Relaxed structures: Ti3Ta3C4Si2

In Ti3Ta3C4Si2, one Ta atom in 12 (site 3 of 3) was replaced by V or Hf. All runs used one cell of 48 atoms, in which the atoms and the lattice relaxed.

V substituting for Ta (site 3 of 3) in Ti3Ta3C4Si2 (P3m1), 1 in 12, relaxed in PBE:
{"group": "P3m1", "cell": {"a": 6.231, "c": 17.787}, "sites": [["C", "1b", "1/3", "2/3", 0.0741], ["C", "1b", "1/3", "2/3", 0.424], ["C", "1c", "2/3", "1/3", 0.5723], ["C", "1c", "2/3", "1/3", 0.9268], ["C", "3d", 0.1641, 0.3283, 0.9283], ["C", "3d", 0.1666, 0.3332, 0.5723], ["C", "3d", 0.3285, 0.1643, 0.0726], ["C", "3d", 0.3333, 0.1666, 0.424], ["Si", "1a", 0, 0, 0.2483], ["Si", "1a", 0, 0, 0.754], ["Si", "3d", 0.0014, 0.5007, 0.7542], ["Si", "3d", 0.5006, 0.0011, 0.2481], ["Ta", "1a", 0, 0, 0.4981], ["Ta", "1b", "1/3", "2/3", 0.6408], ["Ta", "3d", 0.0001, 0.5, 0.0003], ["Ta", "3d", 0.3333, 0.1667, 0.641], ["Ta", "3d", 0.5, 0, 0.498], ["Ti", "1b", "1/3", "2/3", 0.865], ["Ti", "1c", "2/3", "1/3", 0.1357], ["Ti", "1c", "2/3", "1/3", 0.3605], ["Ti", "3d", 0.1654, 0.3308, 0.1358], ["Ti", "3d", 0.1667, 0.3333, 0.3603], ["Ti", "3d", 0.3309, 0.1654, 0.8649], ["V", "1a", 0, 0, 0.0004]]}

Hf substituting for Ta (site 3 of 3) in Ti3Ta3C4Si2 (P3m1), 1 in 12, relaxed in PBE:
{"group": "P3m1", "cell": {"a": 6.262, "c": 17.83}, "sites": [["C", "1b", "1/3", "2/3", 0.0744], ["C", "1b", "1/3", "2/3", 0.4246], ["C", "1c", "2/3", "1/3", 0.5721], ["C", "1c", "2/3", "1/3", 0.9263], ["C", "3d", 0.1668, 0.3337, 0.5721], ["C", "3d", 0.169, 0.338, 0.925], ["C", "3d", 0.3336, 0.1668, 0.4245], ["C", "3d", 0.3379, 0.1689, 0.0758], ["Hf", "1a", 0, 0, 0.0002], ["Si", "1a", 0, 0, 0.2496], ["Si", "1a", 0, 0, 0.7525], ["Si", "3d", 0.0027, 0.5014, 0.2498], ["Si", "3d", 0.5014, 0.0028, 0.7523], ["Ta", "1a", 0, 0, 0.4983], ["Ta", "1b", "1/3", "2/3", 0.6403], ["Ta", "3d", 0, 0.5, 0.4983], ["Ta", "3d", 0.3333, 0.1666, 0.6397], ["Ta", "3d", 0.5, 0, 0.0003], ["Ti", "1b", "1/3", "2/3", 0.8611], ["Ti", "1c", "2/3", "1/3", 0.1394], ["Ti", "1c", "2/3", "1/3", 0.3612], ["Ti", "3d", 0.1667, 0.3334, 0.3616], ["Ti", "3d", 0.167, 0.3341, 0.1381], ["Ti", "3d", 0.3341, 0.1671, 0.8625]]}
